Relaxed structures: YIn3

One point defect at a time was put into YIn3: In vacancy; Y-on-In antisite; Y vacancy. The perfect cell has 32 atoms. Its lattice was held, and the atoms relaxed.

YIn3 (Pm-3m), relaxed in r2SCAN:
{"group": "Pm-3m", "cell": {"a": 4.616}, "sites": [["In", "3c", 0, 0.5, 0.5], ["Y", "1a", 0, 0, 0]]}

YIn3 (Pm-3m), relaxed in r2SCAN+D3(BJ):
{"group": "Pm-3m", "cell": {"a": 4.586}, "sites": [["In", "3c", 0, 0.5, 0.5], ["Y", "1a", 0, 0, 0]]}

A neutral In vacancy in YIn3 (Pm-3m), 32-atom cell, relaxed in r2SCAN:
{"group": "P4/mmm", "cell": {"a": 9.232, "c": 9.232}, "sites": [["In", "1b", 0, 0, 0.5], ["In", "1c", 0.5, 0.5, 0], ["In", "1d", 0.5, 0.5, 0.5], ["In", "2e", 0, 0.5, 0.5], ["In", "2f", 0, 0.5, 0], ["In", "8s", 0, 0.2423, 0.2431], ["In", "8t", 0.2481, 0.5, 0.2517], ["Y", "4j", 0.2533, 0.2533, 0], ["Y", "4k", 0.2486, 0.2486, 0.5]]}

A neutral In vacancy in YIn3 (Pm-3m), 32-atom cell, relaxed in PBE:
{"group": "P4/mmm", "cell": {"a": 9.303, "c": 9.303}, "sites": [["In", "1b", 0, 0, 0.5], ["In", "1c", 0.5, 0.5, 0], ["In", "1d", 0.5, 0.5, 0.5], ["In", "2e", 0, 0.5, 0.5], ["In", "2f", 0, 0.5, 0], ["In", "8s", 0, 0.2423, 0.2424], ["In", "8t", 0.248, 0.5, 0.2519], ["Y", "4j", 0.2537, 0.2537, 0], ["Y", "4k", 0.2485, 0.2485, 0.5]]}

A neutral Y-on-In antisite in YIn3 (Pm-3m), 32-atom cell, relaxed in r2SCAN:
{"group": "P4/mmm", "cell": {"a": 9.232, "c": 9.232}, "sites": [["In", "1b", 0, 0, 0.5], ["In", "1c", 0.5, 0.5, 0], ["In", "1d", 0.5, 0.5, 0.5], ["In", "2e", 0, 0.5, 0.5], ["In", "2f", 0, 0.5, 0], ["In", "8s", 0, 0.2493, 0.2461], ["In", "8t", 0.2472, 0.5, 0.254], ["Y", "1a", 0, 0, 0], ["Y", "4j", 0.2604, 0.2604, 0], ["Y", "4k", 0.2496, 0.2496, 0.5]]}

A neutral Y-on-In antisite in YIn3 (Pm-3m), 32-atom cell, relaxed in PBE:
{"group": "P4/mmm", "cell": {"a": 9.303, "c": 9.303}, "sites": [["In", "1b", 0, 0, 0.5], ["In", "1c", 0.5, 0.5, 0], ["In", "1d", 0.5, 0.5, 0.5], ["In", "2e", 0, 0.5, 0.5], ["In", "2f", 0, 0.5, 0], ["In", "8s", 0, 0.2488, 0.2457], ["In", "8t", 0.2476, 0.5, 0.2539], ["Y", "1a", 0, 0, 0], ["Y", "4j", 0.2603, 0.2603, 0], ["Y", "4k", 0.2497, 0.2497, 0.5]]}

A neutral Y vacancy in YIn3 (Pm-3m), 32-atom cell, relaxed in r2SCAN:
{"group": "Pm-3m", "cell": {"a": 9.232}, "sites": [["In", "12i", 0, 0.2419, 0.2419], ["In", "12j", 0.2492, 0.2492, 0.5], ["Y", "1b", 0.5, 0.5, 0.5], ["Y", "3c", 0, 0.5, 0.5], ["Y", "3d", 0, 0, 0.5]]}

A neutral Y vacancy in YIn3 (Pm-3m), 32-atom cell, relaxed in PBE:
{"group": "Pm-3m", "cell": {"a": 9.303}, "sites": [["In", "12i", 0, 0.2428, 0.2428], ["In", "12j", 0.2492, 0.2492, 0.5], ["Y", "1b", 0.5, 0.5, 0.5], ["Y", "3c", 0, 0.5, 0.5], ["Y", "3d", 0, 0, 0.5]]}

A neutral Y vacancy in YIn3 (Pm-3m), 32-atom cell, relaxed in r2SCAN+D3(BJ):
{"group": "Pm-3m", "cell": {"a": 9.172}, "sites": [["In", "12i", 0, 0.2417, 0.2417], ["In", "12j", 0.2491, 0.2491, 0.5], ["Y", "1b", 0.5, 0.5, 0.5], ["Y", "3c", 0, 0.5, 0.5], ["Y", "3d", 0, 0, 0.5]]}
